Relaxed structures from a DFT study of interstitial Si in MoSe2 (P63/mmc)

They can include metastable forms and reference structures, such as a clean host or a free molecule. Learned potentials proposed many of the starting structures, and made any amorphous part.

A periodic cell (Mo18Se36Si, charge +2), relaxed in r2SCAN+rVV10:
55
Lattice="9.916 0 0 4.958 8.5875 0 0 0 13.0926" pbc="T T T"
Si 14.869 8.583 -0.001
Se 6.608 3.822 1.648
Se 8.275 6.678 1.65
Se 1.67 0.971 1.662
Se 4.962 0.962 1.656
Se 8.249 0.972 1.655
Se 3.312 3.823 1.655
Se 9.918 3.839 1.651
Se 4.957 6.659 1.653
Se 11.56 6.678 1.654
Mo 3.322 1.921 3.316
Mo 6.593 1.924 3.316
Mo 9.912 1.922 3.304
Mo 4.96 4.75 3.322
Mo 8.254 4.77 3.312
Mo 11.571 4.768 3.314
Mo 6.616 7.628 3.303
Mo 9.91 7.637 3.314
Mo 13.21 7.631 3.306
Se 1.658 0.961 4.957
Se 4.962 0.96 4.979
Se 8.264 0.962 4.96
Se 3.313 3.82 4.985
Se 6.61 3.819 4.984
Se 9.916 3.822 4.969
Se 4.961 6.683 4.961
Se 8.261 6.684 4.969
Se 11.573 6.686 4.97
Se 3.301 1.903 8.116
Se 6.613 1.904 8.116
Se 9.912 1.903 8.124
Se 4.957 4.768 8.118
Se 8.265 4.768 8.103
Se 11.56 4.766 8.102
Se 6.609 7.625 8.126
Se 9.912 7.627 8.106
Se 13.216 7.626 8.131
Mo 1.664 0.957 9.78
Mo 4.964 0.951 9.772
Mo 8.257 0.96 9.783
Mo 3.303 3.821 9.772
Mo 6.62 3.818 9.774
Mo 9.914 3.835 9.764
Mo 4.962 6.666 9.784
Mo 8.281 6.664 9.77
Mo 11.55 6.665 9.77
Se 3.314 1.91 11.43
Se 6.599 1.911 11.436
Se 9.918 1.925 11.433
Se 4.957 4.748 11.434
Se 8.265 4.765 11.437
Se 11.56 4.763 11.431
Se 6.628 7.62 11.43
Se 9.912 7.626 11.43
Se 13.2 7.619 11.424

A periodic cell (Mo18Se36Si, charge +4), relaxed in r2SCAN+rVV10:
55
Lattice="9.916 0 0 4.958 8.5875 0 0 0 13.0926" pbc="T T T"
Si 3.314 1.916 0.569
Se 1.526 0.881 1.585
Se 5.102 0.865 1.561
Se 6.638 3.834 1.62
Se 9.89 3.834 1.617
Se 3.3 3.996 1.557
Se 8.264 6.649 1.615
Se 4.968 6.679 1.647
Se 11.559 6.677 1.632
Se 8.265 0.967 1.651
Mo 3.306 1.909 3.258
Mo 6.612 1.944 3.288
Mo 9.909 1.945 3.293
Mo 4.99 4.755 3.287
Mo 8.261 4.767 3.292
Mo 11.527 4.756 3.29
Mo 6.64 7.606 3.292
Mo 9.882 7.601 3.291
Mo 13.213 7.628 3.3
Se 1.675 0.966 4.926
Se 4.944 0.962 4.919
Se 3.305 3.803 4.921
Se 8.261 0.967 4.953
Se 6.612 3.818 4.974
Se 9.914 3.818 4.98
Se 4.969 6.671 4.952
Se 8.265 6.673 4.981
Se 11.554 6.67 4.958
Se 6.615 1.904 8.146
Se 9.91 1.902 8.147
Se 4.959 4.776 8.144
Se 11.564 4.779 8.141
Se 6.605 7.628 8.148
Se 9.919 7.625 8.143
Se 3.305 1.907 8.199
Se 8.265 4.771 8.168
Se 13.216 7.628 8.16
Mo 1.601 0.924 9.819
Mo 5.018 0.916 9.818
Mo 8.266 0.965 9.816
Mo 6.602 3.812 9.809
Mo 9.934 3.811 9.811
Mo 3.304 3.89 9.816
Mo 4.97 6.677 9.815
Mo 8.267 6.698 9.812
Mo 11.563 6.677 9.813
Se 3.308 1.913 11.321
Se 6.631 1.91 11.474
Se 9.894 1.909 11.475
Se 4.973 4.785 11.474
Se 8.262 4.769 11.46
Se 11.548 4.789 11.482
Se 6.601 7.611 11.478
Se 9.922 7.604 11.485
Se 13.217 7.627 11.469

A periodic cell (Mo18Se36Si), relaxed in r2SCAN+rVV10:
55
Lattice="9.916 0 0 4.958 8.5875 0 0 0 13.0926" pbc="T T T"
Se 9.917 3.937 1.482
Se 8.366 6.621 1.479
Se 11.486 6.629 1.466
Se 4.963 0.938 1.617
Se 1.691 0.979 1.622
Se 8.232 0.994 1.627
Se 3.295 3.829 1.614
Se 6.624 3.826 1.599
Se 4.974 6.633 1.628
Mo 3.326 1.919 3.258
Mo 6.586 1.927 3.259
Mo 9.923 2.265 3.257
Mo 4.961 4.738 3.26
Mo 8.311 4.8 3.256
Mo 11.505 4.817 3.256
Mo 6.927 7.461 3.253
Mo 9.925 7.546 3.254
Mo 12.907 7.453 3.252
Si 14.869 8.582 3.256
Se 4.963 0.935 4.896
Se 1.693 0.978 4.894
Se 8.237 0.991 4.887
Se 3.292 3.829 4.902
Se 6.628 3.827 4.917
Se 4.974 6.638 4.885
Se 9.917 3.939 5.028
Se 8.366 6.621 5.029
Se 11.486 6.63 5.041
Se 3.304 1.907 8.145
Se 6.609 1.907 8.145
Se 9.915 1.907 8.148
Se 4.956 4.77 8.145
Se 11.57 4.771 8.15
Se 6.609 7.633 8.148
Se 13.222 7.634 8.148
Se 8.259 4.769 8.151
Se 9.916 7.635 8.152
Mo 1.658 0.959 9.806
Mo 4.961 0.96 9.805
Mo 8.266 0.959 9.806
Mo 3.311 3.818 9.805
Mo 6.611 3.819 9.805
Mo 9.92 3.82 9.805
Mo 4.963 6.682 9.805
Mo 8.266 6.684 9.806
Mo 11.575 6.684 9.806
Se 3.304 1.907 11.465
Se 6.608 1.907 11.465
Se 9.915 1.907 11.463
Se 4.956 4.769 11.464
Se 8.258 4.768 11.459
Se 11.571 4.769 11.458
Se 6.609 7.633 11.462
Se 9.916 7.635 11.46
Se 13.222 7.633 11.463

A periodic cell (Mo18Se36Si, atomic moments summing to 1.7 μB), relaxed in r2SCAN+rVV10:
55
Lattice="9.916 0 0 4.958 8.5875 0 0 0 13.0926" pbc="T T T"
Se 1.673 0.973 1.678
Se 4.959 0.97 1.676
Se 8.265 0.959 1.663
Se 3.317 3.815 1.675
Se 6.599 3.813 1.671
Se 9.915 3.825 1.67
Se 4.956 6.689 1.662
Se 8.267 6.679 1.665
Se 11.561 6.678 1.672
Mo 9.924 1.915 3.335
Mo 8.25 4.766 3.322
Mo 11.57 4.761 3.326
Mo 6.622 7.643 3.329
Mo 9.905 7.638 3.325
Mo 13.212 7.636 3.328
Mo 3.323 1.924 3.366
Mo 6.597 1.922 3.356
Mo 4.959 4.754 3.353
Se 4.964 0.949 5.006
Se 1.659 0.96 4.996
Se 8.268 0.96 4.986
Se 3.305 3.831 5.008
Se 6.606 3.819 5
Se 9.913 3.827 4.982
Se 4.962 6.688 4.98
Se 8.266 6.678 4.981
Se 11.559 6.677 4.98
Se 3.314 1.91 8.107
Se 6.608 1.91 8.105
Se 9.912 1.9 8.106
Se 4.96 4.761 8.104
Se 8.267 4.768 8.086
Se 11.568 4.756 8.078
Se 6.605 7.628 8.1
Se 9.909 7.638 8.079
Se 13.215 7.628 8.09
Mo 9.914 3.833 9.733
Mo 8.277 6.666 9.73
Mo 11.55 6.663 9.719
Mo 4.968 0.949 9.761
Mo 8.252 0.945 9.757
Mo 1.662 0.952 9.758
Mo 3.303 3.827 9.76
Mo 6.624 3.821 9.764
Mo 4.95 6.673 9.751
Se 3.312 1.909 11.415
Se 6.607 1.908 11.421
Se 9.918 1.899 11.424
Se 4.958 4.763 11.416
Se 8.274 4.774 11.415
Se 11.557 4.772 11.411
Se 6.609 7.629 11.423
Se 9.915 7.617 11.41
Se 13.201 7.615 11.408
Si 14.872 8.586 13.09

A periodic cell (Mo18Se36Si, charge -2), relaxed in r2SCAN+rVV10:
55
Lattice="9.916 0 0 4.958 8.5875 0 0 0 13.0926" pbc="T T T"
Se 1.666 0.94 1.463
Se 4.956 0.93 1.468
Se 8.251 0.938 1.464
Se 3.317 3.818 1.479
Se 6.599 3.815 1.478
Se 9.917 3.821 1.463
Se 4.957 6.658 1.479
Se 8.276 6.676 1.466
Se 11.551 6.675 1.469
Mo 3.323 1.899 3.114
Mo 6.587 1.896 3.114
Mo 9.913 1.895 3.103
Mo 4.957 4.759 3.143
Mo 8.255 4.78 3.11
Mo 11.572 4.776 3.114
Mo 6.623 7.601 3.11
Mo 9.91 7.621 3.149
Mo 13.206 7.601 3.114
Se 1.702 0.913 4.714
Se 8.221 0.918 4.718
Se 9.915 3.864 4.72
Se 4.958 0.946 4.807
Se 3.303 3.807 4.801
Se 6.618 3.802 4.799
Se 4.957 6.676 4.797
Se 8.257 6.665 4.804
Se 11.568 6.669 4.807
Se 9.937 1.918 6.728
Se 3.252 1.888 8.337
Se 6.657 1.884 8.337
Se 8.3 4.746 8.342
Se 11.524 4.743 8.341
Se 4.96 4.777 8.313
Se 9.903 7.627 8.339
Se 6.604 7.685 8.34
Se 13.224 7.689 8.336
Si 9.918 1.921 8.823
Mo 4.958 0.986 9.982
Mo 3.303 3.817 9.968
Mo 6.621 3.81 9.973
Mo 4.956 6.702 9.973
Mo 8.227 6.664 9.993
Mo 11.598 6.67 9.983
Mo 1.746 0.903 10.119
Mo 8.18 0.909 10.114
Mo 9.913 3.936 10.121
Se 4.958 4.774 11.601
Se 9.912 7.631 11.605
Se 6.552 1.94 11.684
Se 9.916 1.913 11.692
Se 3.365 1.951 11.682
Se 8.191 4.799 11.688
Se 11.639 4.803 11.681
Se 6.6 7.568 11.688
Se 13.221 7.572 11.684

A periodic cell (Mo18Se36Si, charge -1, atomic moments summing to 0.8 μB), relaxed in r2SCAN+rVV10:
55
Lattice="9.916 0 0 4.958 8.5875 0 0 0 13.0926" pbc="T T T"
Se 1.671 0.94 1.468
Se 4.963 0.931 1.48
Se 8.252 0.938 1.472
Se 3.316 3.82 1.486
Se 6.593 3.813 1.484
Se 9.92 3.823 1.474
Se 4.947 6.657 1.483
Se 8.282 6.677 1.465
Se 11.558 6.674 1.49
Mo 3.329 1.908 3.122
Mo 6.595 1.897 3.128
Mo 9.91 1.892 3.105
Mo 8.242 4.785 3.112
Mo 11.581 4.769 3.135
Mo 6.621 7.586 3.107
Mo 13.211 7.611 3.133
Mo 4.952 4.76 3.157
Mo 9.912 7.621 3.16
Se 1.706 0.892 4.693
Se 8.239 0.934 4.745
Se 9.892 3.864 4.719
Se 4.964 0.952 4.812
Se 3.306 3.805 4.817
Se 6.615 3.808 4.805
Se 4.963 6.676 4.807
Se 8.256 6.664 4.806
Se 11.574 6.671 4.817
Se 10.183 2.003 6.724
Se 3.27 1.889 8.336
Se 6.637 1.884 8.326
Se 4.948 4.77 8.314
Se 8.284 4.753 8.334
Se 11.528 4.754 8.337
Se 9.898 7.626 8.333
Se 6.6 7.669 8.33
Se 13.213 7.673 8.327
Si 9.844 1.91 8.798
Mo 4.952 0.978 9.982
Mo 3.289 3.811 9.969
Mo 6.615 3.805 9.969
Mo 4.947 6.7 9.969
Mo 8.227 6.666 9.986
Mo 11.585 6.669 9.982
Mo 1.73 0.916 10.085
Mo 8.156 0.895 10.101
Mo 9.917 3.929 10.099
Se 4.954 4.772 11.597
Se 9.904 7.628 11.608
Se 3.343 1.936 11.677
Se 6.545 1.938 11.682
Se 9.903 1.909 11.673
Se 8.196 4.795 11.676
Se 11.62 4.796 11.682
Se 6.596 7.581 11.672
Se 13.214 7.566 11.683

A periodic cell (Mo18Se36Si, charge +1, atomic moments summing to 0.8 μB), relaxed in r2SCAN+rVV10:
55
Lattice="9.916 0 0 4.958 8.5875 0 0 0 13.0926" pbc="T T T"
Se 1.663 0.967 1.675
Se 4.97 0.97 1.668
Se 8.254 0.958 1.663
Se 3.323 3.823 1.666
Se 6.605 3.819 1.664
Se 9.915 3.833 1.662
Se 4.952 6.678 1.662
Se 8.274 6.678 1.66
Se 11.561 6.677 1.668
Mo 3.325 1.923 3.332
Mo 6.596 1.929 3.348
Mo 9.908 1.919 3.318
Mo 4.964 4.752 3.347
Mo 8.253 4.769 3.32
Mo 11.57 4.76 3.321
Mo 6.615 7.628 3.315
Mo 9.907 7.639 3.322
Mo 13.21 7.632 3.323
Se 1.659 0.962 4.969
Se 4.961 0.956 4.997
Se 8.266 0.961 4.981
Se 3.309 3.823 4.997
Se 6.612 3.823 5.002
Se 9.916 3.826 4.98
Se 4.962 6.686 4.978
Se 8.265 6.682 4.979
Se 11.562 6.677 4.979
Se 3.312 1.911 8.107
Se 6.608 1.906 8.107
Se 9.912 1.902 8.107
Se 4.957 4.762 8.106
Se 8.261 4.764 8.084
Se 11.564 4.765 8.089
Se 6.608 7.626 8.104
Se 9.913 7.632 8.089
Se 13.215 7.626 8.117
Mo 9.909 3.835 9.739
Mo 8.278 6.658 9.739
Mo 4.967 0.948 9.764
Mo 1.664 0.955 9.763
Mo 8.258 0.96 9.771
Mo 3.303 3.828 9.765
Mo 6.62 3.819 9.766
Mo 4.965 6.669 9.768
Mo 11.549 6.665 9.755
Se 3.313 1.91 11.418
Se 6.6 1.91 11.426
Se 9.922 1.91 11.424
Se 4.958 4.755 11.425
Se 8.268 4.768 11.422
Se 11.551 4.764 11.42
Se 6.62 7.629 11.422
Se 9.904 7.617 11.418
Se 13.211 7.621 11.411
Si 14.872 8.586 13.09

A periodic cell (Mo18Se36Si), relaxed in r2SCAN+rVV10:
55
Lattice="9.916 0 0 4.958 8.5875 0 0 0 13.0926" pbc="T T T"
Se 0.952 1.323 0.614
Se 9.902 3.865 1.739
Se 4.96 0.911 1.778
Se 8.179 0.881 1.756
Se 3.347 3.732 1.807
Se 6.614 3.773 1.811
Se 5.013 6.631 1.805
Se 8.28 6.611 1.779
Se 11.577 6.63 1.778
Si 2.137 0.62 2.212
Mo 9.937 1.851 3.285
Mo 11.591 4.694 3.416
Mo 13.247 7.576 3.417
Mo 6.617 1.832 3.452
Mo 4.948 4.736 3.47
Mo 8.305 4.723 3.456
Mo 9.921 7.585 3.456
Mo 3.494 1.925 3.59
Mo 6.663 7.37 3.584
Se 1.674 0.887 5.039
Se 8.349 0.915 5.033
Se 9.957 3.696 5.034
Se 6.636 3.76 5.096
Se 11.593 6.614 5.063
Se 5.066 0.865 5.185
Se 3.309 3.839 5.169
Se 4.903 6.611 5.167
Se 8.374 6.553 5.184
Se 3.311 1.902 8.107
Se 6.585 1.912 8.095
Se 9.906 1.907 8.072
Se 4.965 4.763 8.131
Se 8.237 4.781 8.094
Se 11.595 4.777 8.099
Se 6.61 7.625 8.106
Se 9.924 7.622 8.13
Se 13.218 7.601 8.097
Mo 8.223 0.934 9.711
Mo 1.654 0.953 9.742
Mo 9.909 3.861 9.708
Mo 4.963 0.951 9.769
Mo 3.31 3.809 9.774
Mo 6.62 3.809 9.777
Mo 4.963 6.683 9.774
Mo 8.262 6.675 9.768
Mo 11.582 6.667 9.776
Se 9.835 1.952 11.249
Se 3.306 1.895 11.415
Se 6.613 1.892 11.427
Se 4.962 4.763 11.436
Se 8.271 4.771 11.423
Se 11.561 4.752 11.427
Se 6.615 7.634 11.418
Se 9.92 7.621 11.433
Se 13.222 7.637 11.427

A periodic cell (Mo38Se76Si, charge +2), relaxed in r2SCAN+rVV10:
115
Lattice="-11.5687 -8.5875 0 -13.2214 5.725 0 -6.6107 0 -13.0926" pbc="T T T"
Se -16.503 -7.616 -11.454
Se -24.795 -4.762 -11.459
Se -21.498 -4.757 -11.456
Se -18.178 -4.754 -11.459
Se -14.857 -4.755 -11.458
Se -26.426 -1.899 -11.457
Se -23.137 -1.905 -11.461
Se -19.833 -1.914 -11.458
Se -16.521 -1.912 -11.46
Se -13.218 -1.898 -11.46
Se -9.929 -1.911 -11.46
Se -21.488 0.939 -11.458
Se -18.176 0.936 -11.458
Se -24.783 0.96 -11.458
Se -14.882 0.957 -11.46
Se -11.588 0.966 -11.458
Se -8.285 0.972 -11.453
Se -19.833 3.794 -11.454
Se -16.515 3.812 -11.46
Mo -18.178 -6.663 -9.801
Mo -14.843 -6.658 -9.788
Mo -26.446 -3.807 -9.797
Mo -23.143 -3.808 -9.798
Mo -19.835 -3.82 -9.796
Mo -16.519 -3.818 -9.798
Mo -13.213 -3.806 -9.799
Mo -21.487 -0.959 -9.799
Mo -18.176 -0.962 -9.8
Mo -14.874 -0.951 -9.8
Mo -8.274 -0.957 -9.802
Mo -24.783 -0.949 -9.798
Mo -11.568 -0.942 -9.798
Mo -23.131 1.911 -9.798
Mo -19.831 1.875 -9.79
Mo -16.534 1.908 -9.798
Mo -13.232 1.915 -9.799
Mo -9.947 1.929 -9.788
Mo -18.169 4.767 -9.803
Se -8.271 0.962 -8.15
Se -19.832 3.809 -8.151
Se -16.518 -7.626 -8.15
Se -21.495 -4.762 -8.131
Se -18.177 -4.769 -8.138
Se -14.86 -4.759 -8.132
Se -11.562 -4.764 -8.138
Se -26.431 -1.899 -8.131
Se -23.136 -1.905 -8.135
Se -19.83 -1.912 -8.139
Se -16.522 -1.91 -8.139
Se -13.218 -1.898 -8.139
Se -9.916 -1.902 -8.139
Se -21.485 0.945 -8.134
Se -18.178 0.942 -8.133
Se -14.88 0.957 -8.139
Se -11.583 0.965 -8.132
Se -16.528 3.819 -8.138
Se -13.228 3.824 -8.139
Se -18.172 -6.687 -4.955
Se -14.872 -6.682 -4.956
Se -19.818 -3.829 -4.962
Se -16.52 -3.821 -4.954
Se -13.222 -3.805 -4.961
Se -9.916 -3.809 -4.96
Se -21.484 -0.961 -4.955
Se -18.183 -0.966 -4.954
Se -14.879 -0.953 -4.955
Se -11.57 -0.952 -4.955
Se -8.264 -0.958 -4.959
Se -4.969 -0.965 -4.963
Se -19.839 1.9 -4.956
Se -16.541 1.895 -4.962
Se -13.224 1.905 -4.956
Se -9.906 1.898 -4.963
Se -11.568 -6.673 -4.943
Se -23.129 -3.826 -4.944
Se -14.883 4.763 -4.944
Mo -13.231 -7.63 -3.292
Mo -21.454 -4.793 -3.306
Mo -18.168 -4.778 -3.294
Mo -14.866 -4.771 -3.295
Mo -8.27 -4.775 -3.296
Mo -11.57 -4.738 -3.304
Mo -23.126 -1.906 -3.292
Mo -19.833 -1.922 -3.296
Mo -16.527 -1.913 -3.294
Mo -13.225 -1.902 -3.294
Mo -9.914 -1.904 -3.295
Mo -6.618 -1.915 -3.296
Mo -18.187 0.942 -3.295
Mo -8.258 0.945 -3.296
Mo -4.955 0.944 -3.297
Mo -14.881 0.955 -3.296
Mo -11.565 0.956 -3.297
Mo -16.558 3.794 -3.305
Mo -13.222 3.8 -3.292
Se -14.885 -6.676 -1.634
Se -11.567 -6.657 -1.64
Se -23.115 -3.835 -1.641
Se -19.813 -3.83 -1.636
Se -16.518 -3.82 -1.634
Se -13.224 -3.8 -1.635
Se -9.913 -3.802 -1.636
Se -6.618 -3.824 -1.635
Se -21.472 -0.953 -1.634
Se -18.182 -0.966 -1.634
Se -14.879 -0.951 -1.634
Se -8.263 -0.958 -1.632
Se -4.975 -0.965 -1.637
Se -11.568 -0.949 -1.635
Se -16.543 1.891 -1.635
Se -13.222 1.891 -1.634
Se -9.903 1.893 -1.637
Se -6.605 1.899 -1.635
Se -14.897 4.753 -1.64
Si -0.002 -0.003 0.001

A periodic cell (Mo38Se76Si), relaxed in r2SCAN+rVV10:
115
Lattice="-11.5687 -8.5875 0 -13.2214 5.725 0 -6.6107 0 -13.0926" pbc="T T T"
Se -18.178 -4.59 -11.583
Se -10.064 -1.998 -11.584
Se -16.367 3.734 -11.584
Se -16.482 -7.609 -11.454
Se -24.726 -4.785 -11.48
Se -14.892 -4.758 -11.48
Se -21.459 -4.746 -11.478
Se -26.43 -1.937 -11.478
Se -23.133 -1.906 -11.489
Se -16.522 -1.86 -11.488
Se -13.255 -1.927 -11.488
Se -19.843 -1.846 -11.479
Se -24.83 0.913 -11.479
Se -14.832 0.935 -11.487
Se -11.561 0.934 -11.48
Se -21.51 0.964 -11.479
Se -18.157 0.971 -11.48
Se -8.294 0.983 -11.454
Se -19.827 3.775 -11.454
Mo -14.837 -6.661 -9.821
Mo -18.174 -6.298 -9.821
Mo -26.39 -3.869 -9.821
Mo -23.101 -3.802 -9.821
Mo -16.546 -3.751 -9.821
Mo -13.247 -3.825 -9.822
Mo -19.806 -3.746 -9.821
Mo -8.589 -1.144 -9.821
Mo -24.792 -0.987 -9.821
Mo -14.87 -0.952 -9.821
Mo -11.604 -1.003 -9.821
Mo -21.509 -0.929 -9.821
Mo -18.17 -0.918 -9.821
Si -6.61 0 -9.821
Mo -23.204 1.895 -9.821
Mo -19.832 1.876 -9.821
Mo -16.46 1.903 -9.821
Mo -13.191 1.89 -9.821
Mo -9.938 1.931 -9.822
Mo -17.846 4.585 -9.82
Se -16.481 -7.608 -8.188
Se -14.891 -4.758 -8.163
Se -11.608 -4.812 -8.164
Se -21.459 -4.746 -8.165
Se -26.43 -1.936 -8.164
Se -23.133 -1.906 -8.153
Se -16.521 -1.86 -8.155
Se -13.254 -1.927 -8.155
Se -19.843 -1.846 -8.163
Se -14.832 0.935 -8.155
Se -11.56 0.934 -8.162
Se -21.51 0.964 -8.163
Se -18.156 0.971 -8.162
Se -8.294 0.983 -8.189
Se -19.826 3.775 -8.189
Se -13.157 3.803 -8.162
Se -18.178 -4.59 -8.06
Se -10.065 -1.998 -8.059
Se -16.366 3.734 -8.058
Se -18.177 -6.678 -4.94
Se -14.87 -6.679 -4.934
Se -11.569 -6.68 -4.928
Se -23.137 -3.816 -4.928
Se -19.835 -3.814 -4.931
Se -16.522 -3.813 -4.931
Se -13.221 -3.817 -4.931
Se -9.919 -3.822 -4.931
Se -21.486 -0.955 -4.932
Se -18.179 -0.954 -4.933
Se -14.874 -0.953 -4.931
Se -11.574 -0.951 -4.933
Se -8.264 -0.954 -4.941
Se -4.956 -0.955 -4.938
Se -19.833 1.906 -4.939
Se -16.525 1.905 -4.93
Se -13.221 1.911 -4.93
Se -9.917 1.911 -4.936
Se -14.869 4.772 -4.926
Mo -13.221 -7.632 -3.269
Mo -21.483 -4.77 -3.27
Mo -18.177 -4.77 -3.278
Mo -14.873 -4.771 -3.273
Mo -11.569 -4.77 -3.269
Mo -8.262 -4.771 -3.275
Mo -23.136 -1.907 -3.269
Mo -19.831 -1.906 -3.273
Mo -16.526 -1.906 -3.271
Mo -13.222 -1.907 -3.273
Mo -9.916 -1.907 -3.28
Mo -6.611 -1.909 -3.281
Mo -18.18 0.954 -3.275
Mo -14.871 0.954 -3.271
Mo -11.568 0.955 -3.274
Mo -8.261 0.955 -3.281
Mo -4.957 0.956 -3.279
Mo -16.526 3.817 -3.274
Mo -13.219 3.817 -3.268
Se -14.876 -6.679 -1.612
Se -11.568 -6.679 -1.609
Se -23.135 -3.816 -1.609
Se -19.827 -3.815 -1.617
Se -16.527 -3.817 -1.615
Se -13.224 -3.814 -1.614
Se -9.912 -3.812 -1.618
Se -6.611 -3.815 -1.617
Se -21.483 -0.952 -1.611
Se -18.18 -0.953 -1.613
Se -14.873 -0.953 -1.612
Se -11.567 -0.954 -1.616
Se -8.263 -0.954 -1.622
Se -4.963 -0.953 -1.622
Se -16.528 1.905 -1.617
Se -13.219 1.908 -1.609
Se -9.912 1.904 -1.619
Se -6.61 1.908 -1.62
Se -14.875 4.77 -1.61

A periodic cell (Mo38Se76Si, charge -2), relaxed in r2SCAN+rVV10:
115
Lattice="-11.5687 -8.5875 0 -13.2214 5.725 0 -6.6107 0 -13.0926" pbc="T T T"
Se -16.497 -7.651 -11.497
Se -21.516 -4.755 -11.454
Se -14.842 -4.756 -11.459
Se -18.18 -4.741 -11.498
Se -8.288 0.932 -11.493
Se -19.835 3.777 -11.459
Se -24.791 -4.776 -11.394
Se -26.396 -1.918 -11.428
Se -23.135 -1.896 -11.392
Se -19.843 -1.866 -11.433
Se -16.52 -1.869 -11.429
Se -13.226 -1.91 -11.393
Se -9.946 -1.943 -11.425
Se -24.784 0.947 -11.394
Se -21.494 0.95 -11.395
Se -11.61 0.936 -11.425
Se -18.178 0.952 -11.397
Se -14.875 0.95 -11.389
Se -16.494 3.784 -11.426
Mo -18.179 -6.682 -9.868
Mo -14.846 -6.682 -9.828
Mo -19.847 -3.794 -9.829
Mo -16.514 -3.798 -9.828
Mo -8.276 -0.981 -9.823
Mo -19.835 1.904 -9.751
Mo -9.942 1.905 -9.826
Mo -18.168 4.744 -9.829
Mo -26.441 -3.819 -9.749
Mo -23.139 -3.814 -9.75
Mo -13.219 -3.821 -9.748
Mo -24.784 -0.955 -9.732
Mo -18.182 -0.956 -9.75
Mo -14.876 -0.954 -9.735
Mo -11.572 -0.96 -9.747
Mo -21.485 -0.949 -9.735
Mo -23.142 1.901 -9.733
Mo -16.525 1.902 -9.735
Mo -13.227 1.904 -9.735
Se -16.489 -7.658 -8.243
Se -18.182 -4.731 -8.243
Se -8.297 0.934 -8.237
Se -21.46 -4.787 -8.131
Se -14.9 -4.789 -8.13
Se -11.576 -4.771 -8.07
Se -26.462 -1.902 -8.099
Se -23.132 -1.916 -8.072
Se -19.829 -1.933 -8.099
Se -16.532 -1.935 -8.1
Se -13.219 -1.916 -8.078
Se -9.9 -1.898 -8.097
Se -18.186 0.949 -8.081
Se -21.479 0.96 -8.072
Se -14.876 0.95 -8.066
Se -11.548 0.959 -8.098
Se -19.831 3.842 -8.129
Se -16.545 3.828 -8.101
Se -13.22 3.821 -8.079
Se -18.16 -6.681 -6.229
Se -11.588 -6.674 -4.786
Se -23.105 -3.829 -4.76
Se -13.252 -3.819 -4.76
Se -9.906 -3.782 -4.787
Se -21.464 -0.961 -4.786
Se -18.175 -0.979 -4.752
Se -14.879 -0.963 -4.785
Se -11.534 -0.925 -4.754
Se -16.538 1.935 -4.784
Se -13.199 1.921 -4.785
Se -19.824 1.955 -4.758
Se -14.903 4.799 -4.753
Se -14.96 -6.688 -4.656
Se -19.766 -3.874 -4.658
Se -16.585 -3.873 -4.658
Se -8.23 -0.853 -4.658
Se -4.98 -0.857 -4.658
Se -9.825 1.899 -4.659
Si -6.607 1.916 -4.137
Mo -13.211 -7.606 -3.078
Mo -11.558 -4.759 -3.132
Mo -8.263 -4.766 -3.132
Mo -23.136 -1.892 -3.133
Mo -19.846 -1.902 -3.078
Mo -16.501 -1.9 -3.078
Mo -13.21 -1.888 -3.122
Mo -9.898 -1.909 -3.08
Mo -18.173 0.954 -3.121
Mo -14.872 0.965 -3.141
Mo -11.574 0.985 -3.08
Mo -16.535 3.81 -3.078
Mo -13.23 3.83 -3.123
Mo -21.488 -4.757 -3.04
Mo -14.864 -4.753 -3.039
Mo -6.605 -1.904 -3.039
Mo -18.174 -4.648 -2.845
Mo -8.357 0.91 -2.844
Mo -4.858 0.907 -2.843
Se -11.538 -6.655 -1.464
Se -6.609 -3.856 -1.451
Se -23.177 -3.781 -1.453
Se -13.172 -3.779 -1.451
Se -9.914 -3.834 -1.463
Se -21.505 -0.927 -1.462
Se -14.844 -0.918 -1.462
Se -16.515 1.883 -1.462
Se -13.254 1.927 -1.464
Se -18.173 -0.936 -1.448
Se -11.571 -0.944 -1.449
Se -14.866 4.774 -1.449
Se -14.763 -6.624 -1.324
Se -19.922 -3.733 -1.324
Se -16.432 -3.729 -1.322
Se -8.276 -1.06 -1.322
Se -4.937 -1.063 -1.322
Se -6.609 1.919 -1.256
Se -10.027 1.961 -1.323
